Crystal record: Ru5Ir2Si2Ge2 (P3m1)

This crystal was built from Co5Ni2Si2Ge2 (P3m1; itself made from Co7Ge4 by substitution) by replacing Co by Ru, then replacing Ni by Ir.

The geometry is from PBEsol (VASP, 500 eV cutoff) under symmetry constraints. Single-point runs followed with r2SCAN (VASP) and mBEEF (VASP). Values from the machine-learned potential PET-OMat-S follow a separate relaxation.

Computing times, on virtual CPUs of a shared Intel Xeon server
Method | k-points | One run
PBEsol (VASP) | 10×10×4 | not given
r2SCAN (VASP) | 10×10×4 | not given
mBEEF (VASP) | 10×10×4 | not given
PET-OMat-S | n/a | under 1 s on 1 CPU
PBEsol+DMFT (w2dynamics) | 10×10×4 | 16 min on 16 CPUs
One run is the wall time to compute the 11-atom cell from scratch, at fixed geometry with those k-points, plus any analysis of its bands, orbitals and charges, which differs between methods. DMFT's k-points and times are for primitive cells, which can have fewer atoms, and one run covers its bands and all the iterations of its loop.

mBEEF is a meta-GGA that was fitted to molecules, solids and adsorption together. The density of states is a broadened average over interpolated bands, and can be 20% or more from the value at the Fermi level itself. The spins were started parallel, and another order may lie lower.

The crystal is trigonal (P3m1). Its primitive cell in fractional coordinates:
a, b, c = 4.069, 4.069, 11.069 Å; α, β, γ = 90°, 90°, 120°
Si 0.6667 0.3333 0.7254
Si 0.6667 0.3333 0.2741
Ru 0 0 0.8846
Ru 0 0 0.3681
Ru 0.6667 0.3333 0.5055
Ru 0.3333 0.6667 0.7853
Ru 0.3333 0.6667 0.2292
Ir 0 0 0.1147
Ir 0 0 0.6386
Ge 0.3333 0.6667 0.0059
Ge 0.3333 0.6667 0.4686

At 0 K, PET-OMat-S finds no imaginary vibration in a supercell of 44 atoms.

Property | Method and value
Formation energy (eV/atom) | PBEsol gives −0.130, PET-OMat-S gives −0.129
Spin moment per atom (μB) | PBEsol gives 0.12, r2SCAN gives 0.18, mBEEF gives 0.15
Volume per atom (Å³) | PBEsol gives 14.43, PET-OMat-S gives 14.92
Bulk modulus (GPa) | PET-OMat-S gives 201
Density of states within 0.4 eV of E_F (states/eV per atom) | PBEsol gives 0.87, r2SCAN gives 0.68, mBEEF gives 0.72

It has no band gap in PBEsol, and the states at the Fermi level are mainly Ru d and Ir d. Dynamical mean-field theory (PBEsol+DMFT in w2dynamics; U = 4.7 eV and J = 0.62 eV on Ru d) describes the paramagnet at 600 K. Such results depend on U and J. The paramagnet is a Fermi liquid. It has a mass enhancement of 1.3 and no large unscreened d moment.